Relaxed structures: MnCo2Al

The Al and Mn atoms of MnCo2Al were arranged in different patterns on the sites that they share. All patterns used one cell of 16 atoms with 8 of these sites, and the atoms and the lattice relaxed.

MnCo2Al (Fm-3m), spin-polarized, relaxed in r2SCAN (VASP):
{"group": "Fm-3m", "cell": {"a": 5.662}, "sites": [["Al", "4b", 0, 0, 0.5], ["Co", "8c", 0.25, 0.25, 0.25], ["Mn", "4a", 0, 0, 0]]}

MnCo2Al (P4/mmm), spin-polarized, relaxed in PBEsol (VASP):
{"group": "P4/mmm", "cell": {"a": 5.638, "c": 5.609}, "sites": [["Al", "1a", 0, 0, 0], ["Al", "1d", 0.5, 0.5, 0.5], ["Al", "2f", 0, 0.5, 0], ["Co", "8r", 0.248, 0.248, 0.2557], ["Mn", "1b", 0, 0, 0.5], ["Mn", "1c", 0.5, 0.5, 0], ["Mn", "2e", 0, 0.5, 0.5]]}

MnCo2Al (P42/mmc), spin-polarized, relaxed in PBEsol (VASP):
{"group": "P4_2/mmc", "cell": {"a": 5.636, "c": 5.619}, "sites": [["Al", "2b", 0.5, 0.5, 0], ["Al", "2c", 0, 0.5, 0], ["Co", "8n", 0.2454, 0.2454, 0.25], ["Mn", "2a", 0, 0, 0], ["Mn", "2d", 0, 0.5, 0.5]]}

MnCo2Al (Pm-3m), spin-polarized, relaxed in PBEsol (VASP):
{"group": "Pm-3m", "cell": {"a": 5.63}, "sites": [["Al", "1b", 0.5, 0.5, 0.5], ["Al", "3c", 0, 0.5, 0.5], ["Co", "8g", 0.2444, 0.2444, 0.2444], ["Mn", "1a", 0, 0, 0], ["Mn", "3d", 0, 0, 0.5]]}
